Relaxed structures: RhCo5Ni2

Films of RhCo5Ni2 with (100) faces were cut to different thicknesses. Each has the bulk's composition, and bare surfaces. Indices refer to the conventional cell of the ordered crystal (Pmmn). The in-plane lattice was held at the bulk's, and all atoms relaxed.

The (100) surface of RhCo5Ni2 (Pmmn), 4.0 Å film, spin-polarized, relaxed in PBEsol:
16
Lattice="10.0164 0 0 0 4.3164 0 0 0 15.0143" pbc="T T F"
Rh 5.008 3.579 6.382
Ni 3.706 1.421 6.457
Ni 6.31 1.421 6.457
Co 1.26 1.443 6.635
Co 8.756 1.443 6.635
Co 2.441 3.595 6.561
Co 7.576 3.595 6.561
Co 0 3.581 6.668
Co 5.008 0.736 8.346
Co 3.748 2.873 8.379
Co 6.268 2.873 8.379
Co 2.568 0.721 8.454
Co 7.449 0.721 8.454
Rh 0 0.737 8.632
Ni 1.302 2.895 8.557
Ni 8.714 2.895 8.557

The (100) surface of RhCo5Ni2 (Pmmn), 6.0 Å film, spin-polarized, relaxed in PBEsol:
24
Lattice="10.0164 0 0 0 4.3164 0 0 0 17.0286" pbc="T T F"
Co 1.293 1.439 6.544
Ni 3.734 1.446 6.532
Ni 6.282 1.446 6.532
Co 8.724 1.439 6.544
Co 0 3.541 6.546
Rh 5.008 3.606 6.49
Co 2.463 3.603 6.571
Co 7.553 3.603 6.571
Rh 0 0.716 8.514
Co 2.54 0.727 8.514
Co 7.476 0.727 8.514
Co 5.008 0.757 8.514
Ni 1.287 2.867 8.514
Co 3.732 2.878 8.514
Co 6.284 2.878 8.514
Ni 8.729 2.867 8.514
Co 1.293 1.439 10.485
Ni 3.734 1.446 10.496
Ni 6.282 1.446 10.496
Co 8.724 1.439 10.485
Co 0 3.541 10.483
Co 2.463 3.603 10.458
Rh 5.008 3.606 10.538
Co 7.553 3.603 10.458

The (100) surface of RhCo5Ni2 (Pmmn), 8.1 Å film, spin-polarized, relaxed in PBEsol:
32
Lattice="10.0164 0 0 0 4.3164 0 0 0 19.0429" pbc="T T F"
Ni 3.718 1.43 6.5
Ni 6.298 1.43 6.5
Rh 5.008 3.591 6.465
Co 1.283 1.429 6.57
Co 8.733 1.429 6.57
Co 0 3.543 6.574
Co 2.448 3.594 6.562
Co 7.569 3.594 6.562
Co 2.541 0.71 8.506
Co 7.475 0.71 8.506
Co 5.008 0.784 8.457
Ni 1.283 2.857 8.542
Co 3.712 2.867 8.467
Co 6.304 2.867 8.467
Ni 8.734 2.857 8.542
Rh 0 0.697 8.556
Ni 3.726 1.46 10.501
Ni 6.291 1.46 10.501
Co 2.467 3.607 10.537
Rh 5.008 3.619 10.487
Co 7.549 3.607 10.537
Co 1.296 1.449 10.576
Co 8.72 1.449 10.576
Co 0 3.533 10.586
Co 2.56 0.722 12.481
Co 7.456 0.722 12.481
Co 5.008 0.773 12.468
Ni 1.29 2.886 12.543
Co 3.725 2.887 12.473
Co 6.292 2.887 12.473
Ni 8.726 2.886 12.543
Rh 0 0.725 12.578

The (100) surface of RhCo5Ni2 (Pmmn), 10.1 Å film, spin-polarized, relaxed in PBEsol:
40
Lattice="10.0164 0 0 0 4.3164 0 0 0 21.0572" pbc="T T F"
Ni 3.725 1.439 6.517
Ni 6.292 1.439 6.517
Rh 5.008 3.6 6.476
Co 1.29 1.432 6.557
Co 8.726 1.432 6.557
Co 0 3.547 6.561
Co 2.459 3.602 6.567
Co 7.557 3.602 6.567
Rh 0 0.713 8.527
Co 2.546 0.72 8.509
Co 7.471 0.72 8.509
Co 5.008 0.774 8.475
Ni 1.288 2.87 8.522
Co 3.722 2.876 8.49
Co 6.295 2.876 8.49
Ni 8.728 2.87 8.522
Co 1.31 1.445 10.529
Co 8.706 1.445 10.529
Ni 3.74 1.461 10.529
Ni 6.276 1.461 10.529
Co 0 3.517 10.529
Co 2.477 3.608 10.529
Rh 5.008 3.624 10.529
Co 7.539 3.608 10.529
Rh 0 0.713 12.53
Co 2.546 0.72 12.548
Co 7.471 0.72 12.548
Ni 1.288 2.87 12.536
Ni 8.728 2.87 12.536
Co 5.008 0.774 12.582
Co 3.722 2.876 12.567
Co 6.295 2.876 12.567
Co 1.29 1.432 14.501
Ni 3.725 1.439 14.541
Ni 6.292 1.439 14.541
Co 8.726 1.432 14.501
Co 0 3.547 14.496
Co 2.459 3.602 14.49
Co 7.557 3.602 14.49
Rh 5.008 3.6 14.582
